Relaxed structures: Sr2Bi2O5

In Sr2Bi2O5, one Bi atom in 8 (site 2 of 2) was replaced by Si, Ti or Cd. All runs used one cell of 36 atoms, in which the atoms and the lattice relaxed.

Sr2Bi2O5 (Pnma), relaxed in r2SCAN+D3(BJ)-ATM:
{"group": "Pnma", "cell": {"a": 14.265, "b": 6.172, "c": 7.636}, "sites": [["Bi", "4c", 0.1854, 0.75, 0.3846], ["Bi", "4c", 0.1923, 0.75, 0.8677], ["O", "4c", 0.2433, 0.75, 0.128], ["O", "8d", 0.0871, 0.5099, 0.3676], ["O", "8d", 0.0933, 0.5108, 0.8818], ["Sr", "4c", 0.0536, 0.25, 0.1232], ["Sr", "4c", 0.0658, 0.25, 0.6267]]}

Sr2Bi2O5 (Pnma), relaxed in HSE03:
{"group": "Pnma", "cell": {"a": 14.564, "b": 6.17, "c": 7.683}, "sites": [["Bi", "4c", 0.1812, 0.75, 0.3821], ["Bi", "4c", 0.1885, 0.75, 0.8712], ["O", "4c", 0.2378, 0.75, 0.1286], ["O", "8d", 0.0855, 0.5109, 0.3675], ["O", "8d", 0.0921, 0.5116, 0.8819], ["Sr", "4c", 0.0527, 0.25, 0.1235], ["Sr", "4c", 0.066, 0.25, 0.6267]]}

Si substituting for Bi (site 2 of 2) in Sr2Bi2O5 (Pnma), 1 in 8, spin-polarized, relaxed in r2SCAN:
36
Lattice="0 6.1429 0 -0.0641 0 7.6267 14.3402 0 -0.1214" pbc="T T T"
O 13.017 0.066 0.841
O 13.017 3.006 0.841
Sr 6.113 4.607 0.838
Bi 9.755 4.607 0.776
Bi 11.607 1.536 0.935
O 8.335 3.141 0.881
O 8.335 6.073 0.881
Sr 0.818 1.536 0.989
O 3.463 4.607 1.074
Bi 4.392 1.536 2.721
O 10.565 4.607 2.74
O 5.81 0.065 2.785
Sr 7.894 1.536 2.757
O 5.81 3.007 2.785
Sr 13.4 4.607 2.783
O 1.25 3.127 2.898
O 1.25 6.088 2.898
Bi 2.65 4.607 3.028
Bi 11.648 1.536 4.615
O 8.414 3.142 4.631
Sr 6.316 4.607 4.631
O 8.414 6.072 4.631
O 13.049 0.062 4.745
O 13.049 3.01 4.745
Bi 9.843 4.607 4.726
Sr 0.921 1.536 4.878
O 3.898 1.536 4.892
Si 4.835 1.536 6.256
O 5.739 0.194 6.437
O 5.739 2.877 6.437
Sr 8.066 1.536 6.566
O 10.798 1.536 6.572
Sr 13.534 4.607 6.62
Bi 2.709 4.607 6.7
O 1.26 3.153 6.781
O 1.26 6.061 6.781

Si substituting for Bi (site 2 of 2) in Sr2Bi2O5 (Pnma), 1 in 8, spin-polarized, relaxed in PBEsol (doubtful):
36
Lattice="0 6.1086 0 -0.0673 0 7.5607 14.215 0 -0.1274" pbc="T T T"
O 12.895 0.054 0.838
O 12.895 3 0.838
Sr 6.079 4.581 0.831
Bi 9.7 4.581 0.758
Bi 11.48 1.527 0.942
O 8.27 3.113 0.865
O 8.27 6.049 0.865
Sr 0.79 1.527 0.99
O 3.485 4.581 1.08
Bi 4.331 1.527 2.578
O 5.764 0.056 2.739
Sr 7.813 1.527 2.726
O 5.764 2.999 2.739
O 10.525 4.581 2.721
Sr 13.296 4.581 2.761
O 1.245 3.099 2.877
O 1.245 6.063 2.877
Bi 2.653 4.581 3.031
Bi 11.534 1.527 4.56
O 8.328 3.116 4.586
Sr 6.26 4.581 4.563
O 8.328 6.046 4.586
O 12.935 0.049 4.703
O 12.935 3.006 4.703
Bi 9.768 4.581 4.699
Sr 0.935 1.527 4.841
O 3.752 1.527 4.893
Si 4.793 1.527 6.157
O 5.674 0.18 6.377
O 5.674 2.874 6.377
Sr 8.008 1.527 6.506
O 10.649 1.527 6.512
Bi 2.693 4.581 6.645
Sr 13.418 4.581 6.564
O 1.236 3.127 6.736
O 1.236 6.036 6.736

Ti substituting for Bi (site 2 of 2) in Sr2Bi2O5 (Pnma), 1 in 8, spin-polarized, relaxed in r2SCAN:
36
Lattice="0 6.1678 0 -0.0266 0 7.6437 14.325 0 -0.0498" pbc="T T T"
O 13.005 0.066 0.887
O 13.005 3.017 0.887
Sr 6.147 4.626 0.923
Bi 9.77 4.626 0.854
Sr 0.809 1.542 0.976
Bi 11.597 1.542 0.992
O 8.357 3.15 0.968
O 8.357 6.101 0.968
O 3.468 4.626 1.084
Bi 4.374 1.542 2.66
Sr 7.882 1.542 2.839
O 10.59 4.626 2.816
Sr 13.387 4.626 2.841
O 5.793 0.073 2.855
O 5.793 3.011 2.855
O 1.237 3.145 2.867
O 1.237 6.107 2.867
Bi 2.637 4.626 3.032
Bi 11.672 1.542 4.691
O 8.439 3.153 4.701
Sr 6.349 4.626 4.687
O 8.439 6.098 4.701
O 13.068 0.06 4.824
Sr 0.962 1.542 4.846
O 3.729 1.542 4.76
O 13.068 3.024 4.824
Bi 9.863 4.626 4.801
Ti 4.793 1.542 6.285
O 5.813 0.109 6.56
O 10.817 1.542 6.648
O 5.813 2.975 6.56
Sr 8.115 1.542 6.657
Bi 2.763 4.626 6.726
Sr 13.568 4.626 6.688
O 1.328 3.159 6.78
O 1.328 6.093 6.78

Ti substituting for Bi (site 2 of 2) in Sr2Bi2O5 (Pnma), 1 in 8, spin-polarized, relaxed in PBEsol:
36
Lattice="0 6.1264 0 -0.0279 0 7.5947 14.1913 0 -0.0525" pbc="T T T"
Bi 9.703 4.595 0.835
O 12.885 0.054 0.881
O 12.885 3.009 0.881
Sr 6.102 4.595 0.916
Sr 0.796 1.532 0.97
Bi 11.471 1.532 0.995
O 8.283 3.118 0.952
O 8.283 6.072 0.952
O 3.482 4.595 1.076
Bi 4.317 1.532 2.623
O 5.746 0.059 2.828
Sr 7.801 1.532 2.815
O 5.746 3.004 2.828
O 10.538 4.595 2.797
Sr 13.27 4.595 2.822
O 1.234 3.11 2.853
O 1.234 6.079 2.853
Bi 2.639 4.595 3.023
Bi 11.539 1.532 4.647
O 8.352 3.121 4.668
Sr 6.291 4.595 4.65
O 8.352 6.068 4.668
O 12.94 0.047 4.786
Sr 0.946 1.532 4.816
O 3.674 1.532 4.764
O 12.94 3.016 4.786
Bi 9.784 4.595 4.778
Ti 4.716 1.532 6.278
O 5.745 0.108 6.514
O 5.745 2.955 6.514
Sr 8.029 1.532 6.608
O 10.669 1.532 6.604
Sr 13.446 4.595 6.642
O 1.305 3.128 6.734
Bi 2.75 4.595 6.671
O 1.305 6.062 6.734

Ti substituting for Bi (site 2 of 2) in Sr2Bi2O5 (Pnma), 1 in 8, spin-polarized, relaxed in HSE03:
36
Lattice="0 6.1579 0 -0.024 0 7.6571 14.5028 0 -0.0444" pbc="T T T"
O 13.178 0.07 0.895
O 13.178 3.009 0.895
Sr 6.214 4.618 0.928
Bi 9.848 4.618 0.876
Sr 0.806 1.539 0.978
Bi 11.778 1.539 0.984
O 8.447 3.147 0.977
O 8.447 6.089 0.977
O 3.461 4.618 1.074
Bi 4.465 1.539 2.696
O 10.656 4.618 2.825
O 5.874 0.075 2.872
Sr 7.97 1.539 2.853
O 5.874 3.004 2.872
O 1.244 3.145 2.868
Sr 13.564 4.618 2.851
O 1.244 6.092 2.868
Bi 2.637 4.618 3.012
O 3.807 1.539 4.745
Bi 11.858 1.539 4.718
O 8.538 3.151 4.722
Sr 6.445 4.618 4.709
O 8.538 6.086 4.722
O 13.246 0.064 4.836
O 13.246 3.015 4.836
Bi 9.952 4.618 4.802
Sr 0.973 1.539 4.852
Ti 4.91 1.539 6.248
O 5.895 0.1 6.583
O 5.895 2.979 6.583
Sr 8.224 1.539 6.681
O 11.013 1.539 6.664
Bi 2.764 4.618 6.74
Sr 13.749 4.618 6.703
O 1.34 3.156 6.792
O 1.34 6.08 6.792

Ti substituting for Bi (site 2 of 2) in Sr2Bi2O5 (Pnma), 1 in 8, spin-polarized, relaxed in HSE06:
36
Lattice="0 6.1565 0 -0.0235 0 7.6549 14.4942 0 -0.0436" pbc="T T T"
O 13.169 0.071 0.895
O 13.169 3.008 0.895
Sr 6.21 4.617 0.928
Bi 9.843 4.617 0.877
Sr 0.806 1.539 0.978
Bi 11.771 1.539 0.984
O 8.443 3.147 0.978
O 8.443 6.088 0.978
O 3.457 4.617 1.073
Bi 4.463 1.539 2.696
O 10.648 4.617 2.825
O 5.869 0.075 2.872
Sr 7.967 1.539 2.853
O 5.869 3.003 2.872
O 1.244 3.145 2.867
Sr 13.556 4.617 2.851
O 1.244 6.09 2.867
Bi 2.635 4.617 3.01
O 3.804 1.539 4.739
Bi 11.851 1.539 4.718
O 8.534 3.151 4.721
Sr 6.441 4.617 4.708
O 8.534 6.084 4.721
O 13.238 0.065 4.836
O 13.238 3.013 4.836
Bi 9.946 4.617 4.801
Sr 0.973 1.539 4.851
Ti 4.908 1.539 6.243
O 5.891 0.1 6.583
O 5.891 2.978 6.583
Sr 8.22 1.539 6.68
O 11.009 1.539 6.663
Bi 2.764 4.617 6.738
Sr 13.741 4.617 6.702
O 1.341 3.156 6.79
O 1.341 6.079 6.79

Cd substituting for Bi (site 2 of 2) in Sr2Bi2O5 (Pnma), 1 in 8, spin-polarized, relaxed in r2SCAN:
36
Lattice="0 6.1629 0 0.0567 0 7.6441 14.3918 0 0.1065" pbc="T T T"
Sr 0.795 1.541 0.94
O 13.07 0.066 0.991
O 13.07 3.015 0.991
Bi 9.848 4.622 1.018
Bi 11.659 1.541 1.121
O 3.507 4.622 1.121
Sr 6.232 4.622 1.094
O 8.447 3.143 1.159
O 8.447 6.101 1.159
Bi 4.471 1.541 2.537
O 1.194 3.156 2.797
O 1.194 6.088 2.797
O 5.834 0.084 3.038
Sr 7.961 1.541 3.016
O 5.834 2.997 3.038
Bi 2.594 4.622 3.036
O 10.701 4.622 2.972
Sr 13.433 4.622 2.965
O 3.482 1.541 4.384
Sr 1.002 1.541 4.785
Sr 6.471 4.622 4.845
Bi 11.788 1.541 4.852
O 8.552 3.145 4.851
O 8.552 6.1 4.851
O 13.183 0.055 4.984
O 13.183 3.027 4.984
Bi 9.967 4.622 4.959
Cd 4.837 1.541 5.937
Bi 2.93 4.622 6.747
O 5.987 0.021 6.783
Sr 8.171 1.541 6.843
O 10.93 1.541 6.798
O 5.987 3.06 6.783
O 1.498 3.15 6.756
Sr 13.763 4.622 6.818
O 1.498 6.094 6.756

Cd substituting for Bi (site 2 of 2) in Sr2Bi2O5 (Pnma), 1 in 8, spin-polarized, relaxed in PBEsol:
36
Lattice="0 6.1272 0 0.0505 0 7.5917 14.252 0 0.0951" pbc="T T T"
Sr 0.784 1.532 0.935
O 12.943 0.055 0.976
O 12.943 3.009 0.976
Bi 9.775 4.595 0.994
Bi 11.526 1.532 1.116
O 8.373 3.111 1.139
O 3.513 4.595 1.123
Sr 6.177 4.595 1.066
O 8.373 6.08 1.139
Bi 4.411 1.532 2.501
O 1.182 3.127 2.786
O 1.182 6.064 2.786
O 10.644 4.595 2.945
Sr 13.309 4.595 2.937
O 5.782 0.073 3.002
Sr 7.873 1.532 2.987
O 5.782 2.99 3.002
Bi 2.589 4.595 3.035
O 3.426 1.532 4.361
Sr 0.976 1.532 4.758
Bi 11.64 1.532 4.801
O 8.468 3.114 4.812
Sr 6.406 4.595 4.81
O 8.468 6.077 4.812
O 13.04 0.042 4.939
O 13.04 3.022 4.939
Bi 9.886 4.595 4.93
Cd 4.792 1.532 5.895
O 10.765 1.532 6.746
O 1.471 3.123 6.708
O 5.912 3.065 6.727
Bi 2.916 4.595 6.697
O 1.471 6.068 6.708
O 5.912 6.126 6.727
Sr 8.062 1.532 6.788
Sr 13.631 4.595 6.761

Cd substituting for Bi (site 2 of 2) in Sr2Bi2O5 (Pnma), 1 in 8, spin-polarized, relaxed in r2SCAN+D3(BJ)-ATM:
36
Lattice="0 6.1483 0 0.0589 0 7.6085 14.2662 0 0.111" pbc="T T T"
Sr 0.799 1.537 0.933
O 12.954 0.065 0.989
O 12.954 3.009 0.989
Bi 9.785 4.611 1.009
Bi 11.544 1.537 1.13
O 3.498 4.611 1.129
Sr 6.187 4.611 1.097
O 8.384 3.134 1.155
O 8.384 6.088 1.155
Bi 4.426 1.537 2.494
O 1.191 3.149 2.785
O 1.191 6.074 2.785
O 5.781 0.084 3.024
Sr 7.902 1.537 3.008
O 5.781 2.99 3.024
Bi 2.589 4.611 3.041
O 10.621 4.611 2.966
Sr 13.317 4.611 2.955
O 3.436 1.537 4.336
Sr 0.982 1.537 4.763
Bi 11.664 1.537 4.826
O 8.48 3.137 4.84
Sr 6.408 4.611 4.826
O 8.48 6.086 4.84
O 13.059 0.053 4.966
O 13.059 3.021 4.966
Bi 9.896 4.611 4.954
Cd 4.77 1.537 5.901
O 1.51 3.14 6.721
Bi 2.941 4.611 6.718
O 1.51 6.083 6.721
O 5.906 0.018 6.761
Sr 8.091 1.537 6.818
O 10.816 1.537 6.774
O 5.906 3.056 6.761
Sr 13.651 4.611 6.79

Cd substituting for Bi (site 2 of 2) in Sr2Bi2O5 (Pnma), 1 in 8, spin-polarized, relaxed in HSE03:
36
Lattice="0 6.1436 0 0.0649 0 7.6792 14.6008 0 0.1209" pbc="T T T"
Sr 0.784 1.536 0.938
O 13.264 0.067 1.008
O 13.264 3.005 1.008
Bi 11.865 1.536 1.115
O 3.507 4.608 1.09
Sr 6.315 4.608 1.137
Bi 9.945 4.608 1.051
O 8.542 3.143 1.179
O 8.542 6.073 1.179
Bi 4.568 1.536 2.613
O 1.209 3.146 2.795
O 1.209 6.069 2.795
Sr 8.076 1.536 3.039
Bi 2.605 4.608 3.006
O 10.783 4.608 2.99
Sr 13.657 4.608 2.983
O 5.936 0.081 3.078
O 5.936 2.991 3.078
O 3.57 1.536 4.441
Sr 1.033 1.536 4.79
Bi 12.015 1.536 4.888
O 8.66 3.145 4.883
Sr 6.591 4.608 4.878
O 8.66 6.07 4.883
O 13.398 0.057 5.006
O 13.398 3.015 5.006
Bi 10.08 4.608 4.968
Cd 4.905 1.536 5.986
O 6.149 0.106 6.842
O 11.164 1.536 6.829
O 6.149 2.966 6.842
O 1.49 3.143 6.783
Bi 2.907 4.608 6.767
O 1.49 6.072 6.783
Sr 8.351 1.536 6.887
Sr 13.964 4.608 6.853

Cd substituting for Bi (site 2 of 2) in Sr2Bi2O5 (Pnma), 1 in 8, spin-polarized, relaxed in HSE06:
36
Lattice="0 6.1417 0 0.0657 0 7.6762 14.5936 0 0.1223" pbc="T T T"
Sr 0.785 1.535 0.938
O 13.257 0.067 1.008
O 13.257 3.004 1.008
Bi 11.86 1.535 1.115
O 3.504 4.606 1.09
Sr 6.312 4.606 1.138
Bi 9.941 4.606 1.053
O 8.539 3.143 1.18
O 8.539 6.07 1.18
Bi 4.566 1.535 2.611
O 1.209 3.146 2.794
O 1.209 6.067 2.794
Sr 8.072 1.535 3.04
Bi 2.604 4.606 3.005
O 10.776 4.606 2.991
Sr 13.651 4.606 2.983
O 5.933 0.082 3.078
O 5.933 2.989 3.078
O 3.568 1.535 4.437
Sr 1.033 1.535 4.788
Bi 12.01 1.535 4.888
O 8.656 3.145 4.882
Sr 6.587 4.606 4.878
O 8.656 6.067 4.882
O 13.392 0.058 5.006
O 13.392 3.013 5.006
Bi 10.075 4.606 4.967
Cd 4.903 1.535 5.981
O 6.146 0.109 6.842
O 11.162 1.535 6.828
O 6.146 2.962 6.842
O 1.492 3.143 6.781
Bi 2.907 4.606 6.765
O 1.492 6.07 6.781
Sr 8.348 1.535 6.886
Sr 13.958 4.606 6.852
